Ta3V2C5 (I4/mmm)

The starting structure is that of TaC (Fm-3m), with 2/5 of the Ta replaced by V in one ordered arrangement.

Structure relaxed by r2SCAN in our DFT code. Also run on that structure: the hybrid HSE06 (our DFT code). Relaxed separately: PBEsol (our DFT code).

Computing times, on virtual CPUs of a shared AMD EPYC server
Method | k-points | One run
r2SCAN (our DFT code) | 10×10×10 | 1.7 min on 1 CPU
r2SCAN (VASP) | 10×10×10 | not given
PBEsol (our DFT code) | 10×10×10 | 50 s on 1 CPU
r2SCAN+SOC (our DFT code) | 10×10×10 | 97 s on 2 CPUs
HSE06 (our DFT code) | 10×10×10 | 2.1 min on 12 CPUs
One run is the wall time to compute the 10-atom cell from scratch, at fixed geometry with those k-points, plus any analysis of its bands, orbitals and charges, which differs between methods.

The formation energy's elemental references include diamond-cubic C. HSE06 tends to make a metal's bands too wide and its moments too large, so a GGA is often nearer to measurement. The density of states is a broadened average over interpolated bands, and can be 20% or more from the value at the Fermi level itself.

Formation energy (eV/atom): r2SCAN gives −0.642, PBEsol gives −0.574
Volume per atom (Å³): r2SCAN gives 10.39, PBEsol gives 10.21
Bulk modulus (GPa): PBEsol gives 329
Density of states at E_F (states/eV per atom): r2SCAN gives 0.49, HSE06 gives 0.40, PBEsol gives 0.48
Shear modulus (GPa): PBEsol gives 222
Debye temperature from elasticity (K): PBEsol gives 669

It has no band gap in r2SCAN, and the states at the Fermi level are mainly V d and Ta d. It has none in HSE06 either.

At 0 K, PBEsol finds no imaginary vibration at the zone centre, though the machine-learned potential PET-OMAD-S finds it unstable, with imaginary vibration in a supercell of 40 atoms (down to 136i cm⁻¹).

The crystal is tetragonal (I4/mmm). Its primitive cell in extended XYZ format, in Å:
10
Lattice="0 -3.0882 0 -3.0882 0 0 1.5441 -1.5441 -10.8922" pbc="T T T"
C -1.544 -1.544 0
C 0 -3.088 -2.16
C -1.544 -1.544 -4.309
C 0 -3.088 -6.584
C -1.544 -1.544 -8.732
V 0 -3.088 -8.739
V -1.544 -1.544 -2.153
Ta 0 0 0
Ta 0 -3.088 -4.282
Ta -1.544 -1.544 -6.61